Lu2VCrO6 (P4/mmm)

This crystal was built from Pr2VCrO6 (P4/mmm; itself made from PrCrO3 by substitution) by replacing Pr by Lu.

PBE: plane-wave DFT (VASP), gave the structure
SevenNet-0: machine-learned potential, relaxed for itself

Computing times, on virtual CPUs of a shared server
Method | k-points | One run
PBE (VASP) | 9×9×5 | 2 min on 6 CPUs
TPSS (VASP) | 9×9×5 | 7.3 min on 4 CPUs
SevenNet-0 | n/a | under 1 s on 1 CPU
One run is the wall time to compute the 10-atom cell from scratch, at fixed geometry with those k-points, plus any analysis of its bands, orbitals and charges, which differs between methods.

A machine-learned potential finds that this structure, once disturbed, distorts and gains at least 476 meV per atom. The density of states is a broadened average over interpolated bands, and can be 20% or more from the value at the Fermi level itself. PBE often misses the gap of magnetic compounds like this one. PBE (VASP): With the Lu_3 pseudopotential, Lu's bonds to O and F come out up to about 1% shorter than in all-electron runs with the same functional, and volumes up to 4% smaller. The spins were started parallel, and another order may lie lower.

Method | Formation energy (eV/atom) | Spin moment per atom (μB) | Volume per atom (Å³) | Density of states at E_F (states/eV per atom)
PBE | −2.498 | 0.44 | 10.97 | 0.32
SevenNet-0 | n/a | n/a | 11.40 | n/a

It has no band gap in PBE, and the states at the Fermi level are mainly V d.

At 0 K, SevenNet-0 finds it unstable, with imaginary vibration at the zone centre (down to 248i cm⁻¹).

{"space_group": "P4/mmm (No. 123)", "abc_angstrom": [3.78, 3.78, 7.678], "angles": [90, 90, 90], "sites": [["O", "2h", 0.5, 0.5, 0.2525], ["O", "2f", 0, 0.5, 0], ["O", "2e", 0, 0.5, 0.5], ["V", "1c", 0.5, 0.5, 0], ["Cr", "1d", 0.5, 0.5, 0.5], ["Lu", "2g", 0, 0, 0.259]]}